Relaxed structures: PtNi3Ge4

In PtNi3Ge4, every Ni atom was replaced by Co, Pd or Ir. Each began in the structure of PtNi3Ge4, and the atoms and the lattice relaxed within its symmetry.

PtNi3Ge4 (Pm), relaxed in PBEsol (GPAW):
{"group": "Pm", "cell": {"a": 5.396, "b": 3.519, "c": 5.87, "beta": 90.17}, "sites": [["Ge", "1a", 0.1938, 0, 0.5975], ["Ge", "1a", 0.685, 0, 0.895], ["Ge", "1b", 0.3279, 0.5, 0.0806], ["Ge", "1b", 0.8007, 0.5, 0.4259], ["Ni", "1a", 0.5033, 0, 0.3146], ["Ni", "1b", 0.4885, 0.5, 0.6921], ["Ni", "1b", 0.997, 0.5, 0.8061], ["Pt", "1a", 0.0038, 0, 0.1883]]}

PtPd3Ge4 (Pm), held on the lattice of PtNi3Ge4, relaxed in PBEsol (GPAW):
{"group": "Pm", "cell": {"a": 5.396, "b": 3.519, "c": 5.87, "beta": 90.17}, "sites": [["Ge", "1a", 0.1755, 0, 0.5876], ["Ge", "1a", 0.6732, 0, 0.9126], ["Ge", "1b", 0.3272, 0.5, 0.0849], ["Ge", "1b", 0.825, 0.5, 0.4154], ["Pd", "1a", 0.5118, 0, 0.3181], ["Pd", "1b", 0.4875, 0.5, 0.6834], ["Pd", "1b", 0.9881, 0.5, 0.8144], ["Pt", "1a", 0.0115, 0, 0.1836]]}
